Relaxed structures: Sn2CGe

Films of Sn2CGe with (11-20) faces were cut to different thicknesses. Each has the bulk's composition, and bare surfaces. Indices refer to the conventional cell of the ordered crystal (R3m). The in-plane lattice was held at the bulk's, and all atoms relaxed.

The (11-20) surface of Sn2CGe (R3m), 5.9 Å film, relaxed in PBEsol (GPAW):
12
Lattice="6.9827 -0.0011 0 -2.1786 6.3963 0 0 0 16.9006" pbc="T T F"
Ge 1.389 6.157 5.933
Sn 3.941 2.421 6.589
Sn -1.24 5.404 6.778
C 5.617 3.372 7.734
C 6.821 0.011 8.45
Sn 0.287 2.078 8.45
Ge 2.394 3.445 8.45
Sn 2.421 6.123 8.45
C 5.617 3.372 9.166
Sn -1.24 5.404 10.123
Sn 3.941 2.421 10.312
Ge 1.389 6.157 10.968
